Relaxed structures: HfTa4Si3

Films of HfTa4Si3 with (101) faces were cut to different thicknesses. Each has the bulk's composition, and bare surfaces. Indices refer to the conventional cell of the ordered crystal (I4/mcm). The in-plane lattice was held at the bulk's, and all atoms relaxed.

HfTa4Si3 (I4/mcm), relaxed in PBEsol:
{"group": "I4/mcm", "cell": {"a": 10.036, "c": 5.051}, "sites": [["Hf", "4b", 0, 0.5, 0.25], ["Si", "4a", 0, 0, 0.25], ["Si", "8h", 0.1677, 0.3323, 0.5], ["Ta", "16k", 0.0751, 0.2171, 0]]}

The (101) surface of HfTa4Si3 (I4/mcm), 4.5 Å film, relaxed in r2SCAN:
16
Lattice="7.5655 -0.0007 0 -0.8511 7.5175 0 0 0 16.8338" pbc="T T F"
Si 3.374 1.499 7.021
Ta 5.794 5.405 7.012
Si 7.105 0.387 7.095
Hf 3.091 4.155 7.064
Ta 1.11 6.816 7.302
Ta 5.706 2.638 7.54
Si 0.431 4.265 7.569
Ta 3.886 7.116 8.318
Ta 1.127 1.92 8.516
Si 4.583 4.771 9.265
Ta -0.692 6.398 9.294
Ta 3.903 2.22 9.532
Si 6.325 1.131 9.739
Si 2.49 0.02 9.813
Ta 6.785 3.63 9.822
Hf 1.922 4.881 9.77

The (101) surface of HfTa4Si3 (I4/mcm), 4.5 Å film, relaxed in PBEsol:
16
Lattice="7.5327 0 0 -0.8467 7.4849 0 0 0 16.8338" pbc="T T F"
Si 3.346 1.494 7.036
Ta 5.767 5.379 7.029
Si 7.081 0.394 7.088
Hf 3.081 4.148 7.074
Ta 1.118 6.767 7.299
Ta 5.682 2.62 7.552
Si 0.435 4.232 7.557
Ta 3.871 7.083 8.308
Ta 1.121 1.915 8.525
Si 4.558 4.765 9.277
Ta -0.69 6.378 9.282
Ta 3.874 2.23 9.535
Si 6.291 1.119 9.746
Si 2.493 0.018 9.798
Ta 6.759 3.618 9.805
Hf 1.911 4.85 9.759

The (101) surface of HfTa4Si3 (I4/mcm), 6.8 Å film, relaxed in r2SCAN:
24
Lattice="7.5655 -0.0007 0 -0.8511 7.5175 0 0 0 19.0896" pbc="T T F"
Ta 5.815 5.409 6.83
Hf 3.143 4.178 7.003
Si 7.099 0.422 7.124
Si 3.308 1.523 7.129
Ta 1.037 6.774 7.355
Ta 5.708 2.645 7.55
Si 0.311 4.22 7.715
Ta 3.886 7.064 8.082
Ta 1.09 1.913 8.674
Si 4.709 4.752 9.152
Ta 6.832 6.404 9.378
Si 6.268 1.114 9.545
Hf 2.104 4.924 9.545
Ta 3.896 2.27 9.712
Si 1.641 7.492 9.937
Ta 6.792 3.576 10.416
Ta 4.031 6.934 11.007
Si 1.607 3.062 11.374
Ta 0.286 0.73 11.54
Ta 4.063 4.071 11.735
Si 5.487 1.862 11.965
Si 6.156 5.736 11.961
Hf 1.246 5.872 12.086
Ta 3.021 1.148 12.26

The (101) surface of HfTa4Si3 (I4/mcm), 6.8 Å film, relaxed in PBEsol:
24
Lattice="7.5327 0 0 -0.8467 7.4849 0 0 0 19.0896" pbc="T T F"
Ta 5.776 5.39 6.828
Hf 3.119 4.168 7.028
Si 7.07 0.43 7.122
Si 3.287 1.519 7.15
Ta 1.036 6.742 7.353
Ta 5.677 2.64 7.564
Si 0.299 4.204 7.733
Ta 3.875 7.035 8.088
Ta 1.078 1.906 8.682
Si 4.698 4.735 9.161
Ta 6.803 6.379 9.368
Si 6.24 1.109 9.545
Hf 2.094 4.9 9.545
Ta 3.88 2.261 9.722
Si 1.637 7.469 9.928
Ta 6.765 3.555 10.408
Ta 4.014 6.91 11.002
Si 1.604 3.039 11.356
Ta 0.292 0.722 11.526
Ta 4.043 4.056 11.736
Si 6.132 5.705 11.939
Si 5.472 1.858 11.967
Hf 1.251 5.837 12.062
Ta 3.014 1.129 12.261

The (101) surface of HfTa4Si3 (I4/mcm), 9.0 Å film, relaxed in r2SCAN:
32
Lattice="7.5655 -0.0007 0 -0.8511 7.5175 0 0 0 21.3455" pbc="T T F"
Hf 3.214 4.131 6.996
Ta 5.86 5.357 6.984
Si 7.11 0.359 7.117
Si 3.311 1.47 7.142
Ta 1.02 6.723 7.367
Si 0.396 4.095 7.544
Ta 5.697 2.572 7.569
Ta 3.899 7.052 8.143
Ta 1.11 1.85 8.657
Si 4.685 4.753 9.225
Hf 2.089 4.907 9.43
Ta 6.806 6.423 9.435
Si 6.27 1.091 9.573
Ta 3.872 2.254 9.7
Si 1.647 7.516 10.012
Ta 6.836 3.58 10.2
Ta 4.042 6.975 11.145
Si 1.666 3.04 11.333
Ta 0.292 0.784 11.645
Si 5.459 1.946 11.773
Ta 4.073 4.132 11.91
Hf 1.223 5.648 11.916
Si 6.193 5.802 12.12
Ta 3.054 1.188 12.688
Ta 6.979 3.503 13.203
Ta 6.033 0.465 13.777
Si 2.917 6.46 13.801
Ta 2.292 3.832 13.978
Si 0.853 1.568 14.204
Si 4.619 2.678 14.228
Hf 0.099 6.425 14.349
Ta 5.018 5.198 14.361

The (101) surface of HfTa4Si3 (I4/mcm), 9.0 Å film, relaxed in PBEsol:
32
Lattice="7.5327 0 0 -0.8467 7.4849 0 0 0 21.3455" pbc="T T F"
Hf 3.195 4.131 7.018
Ta 5.828 5.336 6.998
Si 7.083 0.369 7.115
Si 3.285 1.47 7.159
Ta 1.021 6.69 7.378
Ta 5.664 2.564 7.58
Si 0.388 4.075 7.57
Ta 3.881 7.026 8.151
Ta 1.102 1.841 8.675
Si 4.664 4.741 9.245
Hf 2.075 4.891 9.441
Ta 6.78 6.394 9.432
Si 6.243 1.088 9.575
Ta 3.855 2.247 9.706
Si 2.486 0.011 10.025
Ta 6.807 3.568 10.208
Ta 4.025 6.942 11.138
Si 1.66 3.014 11.321
Ta 0.291 0.778 11.64
Si 5.436 1.938 11.77
Ta 4.052 4.116 11.913
Hf 1.225 5.619 11.904
Si 6.168 5.769 12.101
Ta 3.044 1.184 12.671
Ta 6.951 3.484 13.195
Ta 6.014 0.461 13.765
Si 2.911 6.436 13.776
Ta 2.278 3.82 13.967
Si 0.861 1.555 14.187
Si 4.596 2.656 14.23
Ta 5.004 5.174 14.347
Hf 0.105 6.379 14.327

The (101) surface of HfTa4Si3 (I4/mcm), 11.3 Å film, relaxed in r2SCAN:
40
Lattice="7.5655 -0.0007 0 -0.8511 7.5175 0 0 0 23.6014" pbc="T T F"
Ta 5.86 5.38 6.94
Hf 3.219 4.155 6.977
Si 7.121 0.384 7.117
Si 3.322 1.491 7.137
Ta 1.029 6.741 7.354
Ta 5.706 2.599 7.572
Si 0.386 4.126 7.561
Ta 3.911 7.067 8.117
Ta 1.123 1.875 8.668
Si 4.708 4.751 9.2
Hf 2.114 4.877 9.42
Ta 6.822 6.418 9.422
Si 6.312 1.104 9.559
Ta 3.899 2.261 9.717
Si 1.673 7.507 9.942
Ta 6.841 3.588 10.257
Ta 4.067 6.96 11.05
Si 1.674 3.029 11.353
Ta 0.282 0.8 11.692
Si 5.475 1.938 11.801
Hf 1.213 5.637 11.801
Ta 4.076 4.168 11.909
Si 6.135 5.802 12.248
Ta 3.057 1.105 12.552
Ta 6.961 3.481 13.344
Si 3.019 6.304 13.66
Ta 5.973 0.408 13.885
Si 4.552 2.676 14.042
Ta 2.209 3.781 14.18
Hf 0.356 6.447 14.181
Si 0.791 1.493 14.401
Ta 5.05 5.125 14.933
Ta 3.182 0.961 15.485
Ta 6.105 2.242 16.029
Si -0.196 4.646 16.04
Ta 2.33 5.579 16.247
Si 3.746 3.399 16.484
Si 4.421 7.266 16.465
Hf -0.486 7.464 16.625
Ta 1.286 2.708 16.661

The (101) surface of HfTa4Si3 (I4/mcm), 11.3 Å film, relaxed in PBEsol:
40
Lattice="7.5327 0 0 -0.8467 7.4849 0 0 0 23.6014" pbc="T T F"
Hf 3.188 4.156 7.01
Ta 5.814 5.371 6.954
Si 7.086 0.404 7.12
Si 3.291 1.496 7.156
Ta 1.021 6.717 7.373
Ta 5.665 2.6 7.589
Si 0.364 4.119 7.605
Ta 3.889 7.047 8.13
Ta 1.107 1.874 8.691
Si 4.684 4.741 9.223
Hf 2.097 4.865 9.441
Ta 6.787 6.394 9.424
Si 6.28 1.105 9.565
Ta 3.878 2.257 9.726
Si 2.503 0.007 9.96
Ta 6.805 3.578 10.282
Ta 4.047 6.925 11.048
Si 1.668 3.011 11.358
Ta 0.282 0.796 11.689
Si 5.444 1.922 11.801
Hf 1.206 5.61 11.801
Ta 4.058 4.152 11.912
Si 6.104 5.777 12.244
Ta 3.039 1.097 12.554
Ta 6.936 3.461 13.319
Si 3.025 6.27 13.641
Ta 5.953 0.404 13.876
Si 4.538 2.661 14.037
Ta 2.204 3.76 14.177
Hf 0.365 6.412 14.16
Si 0.798 1.484 14.379
Ta 5.037 5.092 14.911
Ta 3.179 0.953 15.472
Ta 6.093 2.218 16.013
Si -0.181 4.607 15.997
Ta 2.326 5.551 16.228
Si 4.416 7.219 16.445
Si 3.751 3.384 16.481
Ta 1.296 2.678 16.648
Hf -0.462 7.417 16.591
